Relaxed structures: TiIr7

Biaxial strain was applied to TiIr7 in the (001) plane. Positive strain is tensile. The atoms and the rest of the lattice relaxed, so that the only stress is the imposed one.

TiIr7 (Fm-3m), relaxed in OFR2 (VASP):
{"group": "Fm-3m", "cell": {"a": 7.679}, "sites": [["Ir", "4b", 0, 0, 0.5], ["Ir", "24d", 0, 0.25, 0.25], ["Ti", "4a", 0, 0, 0]]}

TiIr7 (Fm-3m), relaxed in r2SCAN+SOC (our DFT code):
{"group": "Fm-3m", "cell": {"a": 7.694}, "sites": [["Ir", "4b", 0, 0, 0.5], ["Ir", "24d", 0, 0.25, 0.25], ["Ti", "4a", 0, 0, 0]]}

TiIr7 (Fm-3m), relaxed in HISS+SOC (our DFT code):
{"group": "Fm-3m", "cell": {"a": 7.635}, "sites": [["Ir", "4b", 0, 0, 0.5], ["Ir", "24d", 0, 0.25, 0.25], ["Ti", "4a", 0, 0, 0]]}

TiIr7 (Fm-3m), relaxed in optB88-vdW (SIESTA):
{"group": "Fm-3m", "cell": {"a": 7.761}, "sites": [["Ir", "4b", 0, 0, 0.5], ["Ir", "24d", 0, 0.25, 0.25], ["Ti", "4a", 0, 0, 0]]}

TiIr7 (Fm-3m), -2% biaxial strain in the (001) plane, relaxed in r2SCAN (our DFT code):
{"group": "I4/mmm", "cell": {"a": 5.331, "c": 7.818}, "sites": [["Ir", "2b", 0, 0, 0.5], ["Ir", "4c", 0, 0.5, 0], ["Ir", "8f", 0.25, 0.25, 0.25], ["Ti", "2a", 0, 0, 0]]}

TiIr7 (Fm-3m), -2% biaxial strain in the (001) plane, relaxed in PBEsol (our DFT code):
{"group": "I4/mmm", "cell": {"a": 5.309, "c": 7.786}, "sites": [["Ir", "2b", 0, 0, 0.5], ["Ir", "4c", 0, 0.5, 0], ["Ir", "8f", 0.25, 0.25, 0.25], ["Ti", "2a", 0, 0, 0]]}

TiIr7 (Fm-3m), -2% biaxial strain in the (001) plane, relaxed in OFR2 (VASP):
{"group": "I4/mmm", "cell": {"a": 5.321, "c": 7.808}, "sites": [["Ir", "2b", 0, 0, 0.5], ["Ir", "4c", 0, 0.5, 0], ["Ir", "8f", 0.25, 0.25, 0.25], ["Ti", "2a", 0, 0, 0]]}

TiIr7 (Fm-3m), -2% biaxial strain in the (001) plane, relaxed in r2SCAN+SOC (our DFT code):
{"group": "I4/mmm", "cell": {"a": 5.332, "c": 7.817}, "sites": [["Ir", "2b", 0, 0, 0.5], ["Ir", "4c", 0, 0.5, 0], ["Ir", "8f", 0.25, 0.25, 0.25], ["Ti", "2a", 0, 0, 0]]}

TiIr7 (Fm-3m), -2% biaxial strain in the (001) plane, relaxed in HSE06 (our DFT code):
{"group": "I4/mmm", "cell": {"a": 5.307, "c": 7.78}, "sites": [["Ir", "2b", 0, 0, 0.5], ["Ir", "4c", 0, 0.5, 0], ["Ir", "8f", 0.25, 0.25, 0.25], ["Ti", "2a", 0, 0, 0]]}

TiIr7 (Fm-3m), -2% biaxial strain in the (001) plane, relaxed in HISS+SOC (our DFT code):
{"group": "I4/mmm", "cell": {"a": 5.291, "c": 7.759}, "sites": [["Ir", "2b", 0, 0, 0.5], ["Ir", "4c", 0, 0.5, 0], ["Ir", "8f", 0.25, 0.25, 0.25], ["Ti", "2a", 0, 0, 0]]}

TiIr7 (Fm-3m), -1% biaxial strain in the (001) plane, relaxed in r2SCAN (our DFT code):
{"group": "I4/mmm", "cell": {"a": 5.385, "c": 7.755}, "sites": [["Ir", "2b", 0, 0, 0.5], ["Ir", "4c", 0, 0.5, 0], ["Ir", "8f", 0.25, 0.25, 0.25], ["Ti", "2a", 0, 0, 0]]}

TiIr7 (Fm-3m), -1% biaxial strain in the (001) plane, relaxed in PBEsol (our DFT code):
{"group": "I4/mmm", "cell": {"a": 5.363, "c": 7.723}, "sites": [["Ir", "2b", 0, 0, 0.5], ["Ir", "4c", 0, 0.5, 0], ["Ir", "8f", 0.25, 0.25, 0.25], ["Ti", "2a", 0, 0, 0]]}

TiIr7 (Fm-3m), -1% biaxial strain in the (001) plane, relaxed in OFR2 (VASP):
{"group": "I4/mmm", "cell": {"a": 5.375, "c": 7.743}, "sites": [["Ir", "2b", 0, 0, 0.5], ["Ir", "4c", 0, 0.5, 0], ["Ir", "8f", 0.25, 0.25, 0.25], ["Ti", "2a", 0, 0, 0]]}

TiIr7 (Fm-3m), -1% biaxial strain in the (001) plane, relaxed in r2SCAN+SOC (our DFT code):
{"group": "I4/mmm", "cell": {"a": 5.386, "c": 7.755}, "sites": [["Ir", "2b", 0, 0, 0.5], ["Ir", "4c", 0, 0.5, 0], ["Ir", "8f", 0.25, 0.25, 0.25], ["Ti", "2a", 0, 0, 0]]}

TiIr7 (Fm-3m), -1% biaxial strain in the (001) plane, relaxed in HSE06 (our DFT code):
{"group": "I4/mmm", "cell": {"a": 5.361, "c": 7.719}, "sites": [["Ir", "2b", 0, 0, 0.5], ["Ir", "4c", 0, 0.5, 0], ["Ir", "8f", 0.25, 0.25, 0.25], ["Ti", "2a", 0, 0, 0]]}

TiIr7 (Fm-3m), -1% biaxial strain in the (001) plane, relaxed in HISS+SOC (our DFT code):
{"group": "I4/mmm", "cell": {"a": 5.345, "c": 7.697}, "sites": [["Ir", "2b", 0, 0, 0.5], ["Ir", "4c", 0, 0.5, 0], ["Ir", "8f", 0.25, 0.25, 0.25], ["Ti", "2a", 0, 0, 0]]}

TiIr7 (Fm-3m), +1% biaxial strain in the (001) plane, relaxed in r2SCAN (our DFT code):
{"group": "I4/mmm", "cell": {"a": 5.494, "c": 7.63}, "sites": [["Ir", "2b", 0, 0, 0.5], ["Ir", "4c", 0, 0.5, 0], ["Ir", "8f", 0.25, 0.25, 0.25], ["Ti", "2a", 0, 0, 0]]}

TiIr7 (Fm-3m), +1% biaxial strain in the (001) plane, relaxed in PBEsol (our DFT code):
{"group": "I4/mmm", "cell": {"a": 5.472, "c": 7.6}, "sites": [["Ir", "2b", 0, 0, 0.5], ["Ir", "4c", 0, 0.5, 0], ["Ir", "8f", 0.25, 0.25, 0.25], ["Ti", "2a", 0, 0, 0]]}

TiIr7 (Fm-3m), +1% biaxial strain in the (001) plane, relaxed in OFR2 (VASP):
{"group": "I4/mmm", "cell": {"a": 5.484, "c": 7.614}, "sites": [["Ir", "2b", 0, 0, 0.5], ["Ir", "4c", 0, 0.5, 0], ["Ir", "8f", 0.25, 0.25, 0.25], ["Ti", "2a", 0, 0, 0]]}

TiIr7 (Fm-3m), +1% biaxial strain in the (001) plane, relaxed in r2SCAN+SOC (our DFT code):
{"group": "I4/mmm", "cell": {"a": 5.495, "c": 7.633}, "sites": [["Ir", "2b", 0, 0, 0.5], ["Ir", "4c", 0, 0.5, 0], ["Ir", "8f", 0.25, 0.25, 0.25], ["Ti", "2a", 0, 0, 0]]}

TiIr7 (Fm-3m), +1% biaxial strain in the (001) plane, relaxed in HSE06 (our DFT code):
{"group": "I4/mmm", "cell": {"a": 5.469, "c": 7.599}, "sites": [["Ir", "2b", 0, 0, 0.5], ["Ir", "4c", 0, 0.5, 0], ["Ir", "8f", 0.25, 0.25, 0.25], ["Ti", "2a", 0, 0, 0]]}

TiIr7 (Fm-3m), +1% biaxial strain in the (001) plane, relaxed in HISS+SOC (our DFT code):
{"group": "I4/mmm", "cell": {"a": 5.453, "c": 7.575}, "sites": [["Ir", "2b", 0, 0, 0.5], ["Ir", "4c", 0, 0.5, 0], ["Ir", "8f", 0.25, 0.25, 0.25], ["Ti", "2a", 0, 0, 0]]}

TiIr7 (Fm-3m), +2% biaxial strain in the (001) plane, relaxed in r2SCAN (our DFT code):
{"group": "I4/mmm", "cell": {"a": 5.548, "c": 7.57}, "sites": [["Ir", "2b", 0, 0, 0.5], ["Ir", "4c", 0, 0.5, 0], ["Ir", "8f", 0.25, 0.25, 0.25], ["Ti", "2a", 0, 0, 0]]}

TiIr7 (Fm-3m), +2% biaxial strain in the (001) plane, relaxed in PBEsol (our DFT code):
{"group": "I4/mmm", "cell": {"a": 5.526, "c": 7.538}, "sites": [["Ir", "2b", 0, 0, 0.5], ["Ir", "4c", 0, 0.5, 0], ["Ir", "8f", 0.25, 0.25, 0.25], ["Ti", "2a", 0, 0, 0]]}

TiIr7 (Fm-3m), +2% biaxial strain in the (001) plane, relaxed in optB86b-vdW (VASP):
{"group": "I4/mmm", "cell": {"a": 5.567, "c": 7.592}, "sites": [["Ir", "2b", 0, 0, 0.5], ["Ir", "4c", 0, 0.5, 0], ["Ir", "8f", 0.25, 0.25, 0.25], ["Ti", "2a", 0, 0, 0]]}

TiIr7 (Fm-3m), +2% biaxial strain in the (001) plane, relaxed in OFR2 (VASP):
{"group": "I4/mmm", "cell": {"a": 5.538, "c": 7.552}, "sites": [["Ir", "2b", 0, 0, 0.5], ["Ir", "4c", 0, 0.5, 0], ["Ir", "8f", 0.25, 0.25, 0.25], ["Ti", "2a", 0, 0, 0]]}

TiIr7 (Fm-3m), +2% biaxial strain in the (001) plane, relaxed in r2SCAN+SOC (our DFT code):
{"group": "I4/mmm", "cell": {"a": 5.549, "c": 7.572}, "sites": [["Ir", "2b", 0, 0, 0.5], ["Ir", "4c", 0, 0.5, 0], ["Ir", "8f", 0.25, 0.25, 0.25], ["Ti", "2a", 0, 0, 0]]}

TiIr7 (Fm-3m), +2% biaxial strain in the (001) plane, relaxed in HSE06 (our DFT code):
{"group": "I4/mmm", "cell": {"a": 5.524, "c": 7.542}, "sites": [["Ir", "2b", 0, 0, 0.5], ["Ir", "4c", 0, 0.5, 0], ["Ir", "8f", 0.25, 0.25, 0.25], ["Ti", "2a", 0, 0, 0]]}

TiIr7 (Fm-3m), +2% biaxial strain in the (001) plane, relaxed in HISS+SOC (our DFT code):
{"group": "I4/mmm", "cell": {"a": 5.507, "c": 7.517}, "sites": [["Ir", "2b", 0, 0, 0.5], ["Ir", "4c", 0, 0.5, 0], ["Ir", "8f", 0.25, 0.25, 0.25], ["Ti", "2a", 0, 0, 0]]}

TiIr7 (Fm-3m), +2% biaxial strain in the (001) plane, relaxed in optB88-vdW (SIESTA):
{"group": "I4/mmm", "cell": {"a": 5.598, "c": 7.627}, "sites": [["Ir", "2b", 0, 0, 0.5], ["Ir", "4c", 0, 0.5, 0], ["Ir", "8f", 0.25, 0.25, 0.25], ["Ti", "2a", 0, 0, 0]]}

TiIr7 (Fm-3m), +2% biaxial strain in the (001) plane, other dimensions held, relaxed in r2SCAN (our DFT code):
{"group": "I4/mmm", "cell": {"a": 5.548, "c": 7.693}, "sites": [["Ir", "2b", 0, 0, 0.5], ["Ir", "4c", 0, 0.5, 0], ["Ir", "8f", 0.25, 0.25, 0.25], ["Ti", "2a", 0, 0, 0]]}

TiIr7 (Fm-3m), +2% biaxial strain in the (001) plane, other dimensions held, relaxed in PBEsol (our DFT code):
{"group": "I4/mmm", "cell": {"a": 5.526, "c": 7.661}, "sites": [["Ir", "2b", 0, 0, 0.5], ["Ir", "4c", 0, 0.5, 0], ["Ir", "8f", 0.25, 0.25, 0.25], ["Ti", "2a", 0, 0, 0]]}

TiIr7 (Fm-3m), +2% biaxial strain in the (001) plane, other dimensions held, relaxed in OFR2 (VASP):
{"group": "I4/mmm", "cell": {"a": 5.538, "c": 7.679}, "sites": [["Ir", "2b", 0, 0, 0.5], ["Ir", "4c", 0, 0.5, 0], ["Ir", "8f", 0.25, 0.25, 0.25], ["Ti", "2a", 0, 0, 0]]}

TiIr7 (Fm-3m), +2% biaxial strain in the (001) plane, other dimensions held, relaxed in r2SCAN+SOC (our DFT code):
{"group": "I4/mmm", "cell": {"a": 5.549, "c": 7.694}, "sites": [["Ir", "2b", 0, 0, 0.5], ["Ir", "4c", 0, 0.5, 0], ["Ir", "8f", 0.25, 0.25, 0.25], ["Ti", "2a", 0, 0, 0]]}

TiIr7 (Fm-3m), +2% biaxial strain in the (001) plane, other dimensions held, relaxed in HSE06 (our DFT code):
{"group": "I4/mmm", "cell": {"a": 5.524, "c": 7.658}, "sites": [["Ir", "2b", 0, 0, 0.5], ["Ir", "4c", 0, 0.5, 0], ["Ir", "8f", 0.25, 0.25, 0.25], ["Ti", "2a", 0, 0, 0]]}

TiIr7 (Fm-3m), +2% biaxial strain in the (001) plane, other dimensions held, relaxed in HISS+SOC (our DFT code):
{"group": "I4/mmm", "cell": {"a": 5.507, "c": 7.635}, "sites": [["Ir", "2b", 0, 0, 0.5], ["Ir", "4c", 0, 0.5, 0], ["Ir", "8f", 0.25, 0.25, 0.25], ["Ti", "2a", 0, 0, 0]]}
